Relaxed structures: TiCoAl4

The outermost plane of Al on both faces of a (010) film of TiCoAl4 was replaced by Si, Ge or Pt. The film has 30 atoms in its cell. They relaxed, at the in-plane lattice that an earlier step gave it.

A (010) film of TiCoAl4, about 10 Å thick (on the ordered crystal's own axes), relaxed in PBEsol:
30
Lattice="11.3937 0 0 0 3.8115 0 0 0 20.8437" pbc="T T F"
Al 0.055 0 6.377
Al 1.971 1.906 6.356
Al 6.068 1.906 6.383
Ti 3.957 0 6.532
Al 9.1 1.906 6.517
Co 7.543 0 7.007
Co 1.669 0 8.379
Al 0.152 1.906 8.352
Al 3.595 1.906 8.415
Al 5.72 0 8.478
Ti 9.588 0 8.476
Al 7.627 1.906 8.679
Al 0.183 0 10.422
Ti 3.789 0 10.422
Co 7.232 0 10.422
Al 1.937 1.906 10.422
Al 5.654 1.906 10.422
Al 9.535 1.906 10.422
Al 7.627 1.906 12.165
Al 5.72 0 12.366
Ti 9.588 0 12.368
Al 3.595 1.906 12.429
Co 1.669 0 12.465
Al 0.152 1.906 12.491
Co 7.543 0 13.837
Ti 3.957 0 14.312
Al 9.1 1.906 14.327
Al 0.055 0 14.466
Al 1.971 1.906 14.487
Al 6.068 1.906 14.46

A (010) film of TiCoAl4, about 10 Å thick (on the ordered crystal's own axes), with Si for the outermost Al, relaxed in PBEsol:
30
Lattice="11.3937 0 0 0 3.8115 0 0 0 21.1311" pbc="T T F"
Si 2.09 1.906 6.55
Si 0.561 0 6.598
Si 5.936 1.906 6.609
Si 8.54 1.906 6.58
Ti 4.034 0 6.712
Co 7.208 0 6.919
Ti 9.657 0 8.141
Al 0.209 1.906 8.482
Al 3.633 1.906 8.61
Co 1.735 0 8.689
Al 5.746 0 8.694
Al 7.67 1.906 8.839
Al 0.09 0 10.566
Ti 3.806 0 10.566
Co 7.317 0 10.566
Al 1.911 1.906 10.566
Al 5.697 1.906 10.566
Al 9.562 1.906 10.566
Al 7.67 1.906 12.292
Co 1.735 0 12.443
Al 5.746 0 12.437
Al 3.633 1.906 12.521
Al 0.209 1.906 12.649
Ti 9.657 0 12.99
Co 7.208 0 14.212
Ti 4.034 0 14.419
Si 0.561 0 14.533
Si 5.936 1.906 14.522
Si 2.09 1.906 14.581
Si 8.54 1.906 14.551

A (010) film of TiCoAl4, about 10 Å thick (on the ordered crystal's own axes), with Ge for the outermost Al, relaxed in PBEsol:
30
Lattice="11.3937 0 0 0 3.8115 0 0 0 21.1311" pbc="T T F"
Ge 0.316 0 6.439
Ge 2.084 1.906 6.469
Ge 5.917 1.906 6.528
Ge 8.833 1.906 6.481
Ti 4.027 0 6.719
Co 7.292 0 6.991
Ti 9.63 0 8.452
Al 0.195 1.906 8.466
Al 3.611 1.906 8.614
Co 1.707 0 8.668
Al 5.747 0 8.697
Al 7.667 1.906 8.741
Al 0.126 0 10.566
Ti 3.801 0 10.566
Co 7.313 0 10.566
Al 1.915 1.906 10.566
Al 5.732 1.906 10.566
Al 9.483 1.906 10.566
Al 5.747 0 12.435
Al 7.667 1.906 12.391
Co 1.707 0 12.463
Al 3.611 1.906 12.517
Ti 9.63 0 12.679
Al 0.195 1.906 12.665
Co 7.292 0 14.14
Ti 4.027 0 14.412
Ge 5.917 1.906 14.603
Ge 0.316 0 14.692
Ge 2.084 1.906 14.662
Ge 8.833 1.906 14.65

A (010) film of TiCoAl4, about 10 Å thick (on the ordered crystal's own axes), with Pt for the outermost Al, relaxed in PBEsol:
30
Lattice="11.3937 0 0 0 3.8115 0 0 0 21.1311" pbc="T T F"
Ti 3.627 0 6.557
Pt 2.054 1.906 6.833
Pt 9.436 1.906 6.811
Pt 0.067 0 6.862
Pt 5.658 1.906 6.932
Co 7.657 0 7.025
Al 5.74 0 8.513
Ti 9.452 0 8.527
Al 0.167 1.906 8.464
Al 3.711 1.906 8.598
Al 7.589 1.906 8.557
Co 1.98 0 8.972
Al 0.019 0 10.566
Ti 3.915 0 10.566
Co 7.218 0 10.566
Al 1.93 1.906 10.566
Al 5.79 1.906 10.566
Al 9.276 1.906 10.566
Co 1.98 0 12.16
Al 3.711 1.906 12.533
Al 5.74 0 12.619
Ti 9.452 0 12.604
Al 7.589 1.906 12.574
Al 0.167 1.906 12.667
Co 7.657 0 14.106
Pt 5.658 1.906 14.199
Pt 0.067 0 14.269
Pt 2.054 1.906 14.298
Pt 9.436 1.906 14.32
Ti 3.627 0 14.574
